Crystal record: CoAsO3 (R3c)

The starting structure is that of BiNiO3 (R3), with Bi replaced by As and Ni replaced by Co.

How was it computed?
Quantum ESPRESSO relaxed the cell in PBEsol, with GBRV 1.5 ultrasoft PBEsol pseudopotentials, cutoffs of 40 Ry for the orbitals and 320 Ry for the density, and Gaussian smearing of 0.1 eV. That geometry also served for r2SCAN (VASP).

Computing times, on virtual CPUs of a shared server
Method | k-points | One run
PBEsol (Quantum ESPRESSO) | 7×7×7 | 2.5 min on 2 CPUs
r2SCAN (VASP) | 7×7×7 | not given
One run is the wall time to compute the 10-atom cell from scratch, at fixed geometry with those k-points, plus any analysis of its bands, orbitals and charges, which differs between methods.

The properties listed below are for a state with no moment on Co.

Where are the atoms?
The crystal is trigonal (R3c). Its primitive cell in extended XYZ format, in Å:
10
Lattice="2.6213 -1.5134 -4.352 -2.6213 -1.5134 -4.352 0 3.0268 -4.352" pbc="T T T"
O -1.617 0.477 -7.471
O 0.395 -1.639 -7.471
O 1.222 1.162 -7.471
O -0.395 1.388 -5.295
O 1.399 -0.351 -5.295
O -1.004 -1.036 -5.295
Co 0 0 -6.603
Co 0 0 -0.075
As 0 0 -3.994
As 0 0 -10.522

What does the calculation predict?
Band gap (eV): PBEsol gives 0.09, r2SCAN gives 0.56
Formation energy (eV/atom): PBEsol gives −0.989
Volume per atom (Å³): PBEsol gives 10.36

In VASP, PBEsol gives a band gap of 0.00 eV.

What is known of its stability?
The machine-learned potential MACE-MPA-0 relaxes the crystal into a higher symmetry, or very nearly so.